Crystal record: Pd2Au3 (C2/m)

The starting structure is that of Au (Fm-3m), with 2/5 of the Au replaced by Pd in one ordered arrangement.

How was it computed?
PBEsol: plane-wave DFT (GPAW), gave the structure
PET-OMat-S: machine-learned potential, relaxed for itself

Computing times, on virtual CPUs of a shared server
Method | k-points | One run
PBEsol (GPAW) | 13×13×13 | 8.2 min on 8 CPUs
PET-OMat-S | n/a | under 1 s on 1 CPU
One run is the wall time to compute the 5-atom cell from scratch, at fixed geometry with those k-points, plus any analysis of its bands, orbitals and charges, which differs between methods.

The density of states is a broadened average over interpolated bands, and can be 20% or more from the value at the Fermi level itself. The orbitals' densities at the program's own Fermi level add up to more than the PBEsol density of states. Two such values in three are over 10% too low, and some by half.

Where are the atoms?
The crystal is monoclinic (C2/m). Its primitive cell in extended XYZ format, in Å:
5
Lattice="0 -2.863 0 -4.6895 1.4315 0.0191 -1.2542 1.4315 -6.0163" pbc="T T T"
Pd -2.124 0 -1.17
Pd -3.82 0 -4.827
Au -4.236 1.432 -2.403
Au 0 -1.432 0
Au -1.708 -1.432 -3.594

What does the calculation predict?
Method | Formation energy (eV/atom) | Volume per atom (Å³) | Bulk modulus (GPa) | Density of states at E_F (states/eV per atom)
PBEsol | −0.067 | 16.17 | n/a | 0.42
PET-OMat-S | −0.100 | 16.82 | 150 | n/a

It has no band gap in PBEsol, and the states at the Fermi level are mainly Pd d and Au d.

What is known of its stability?
At 0 K, PET-OMat-S finds no imaginary vibration in a supercell of 80 atoms.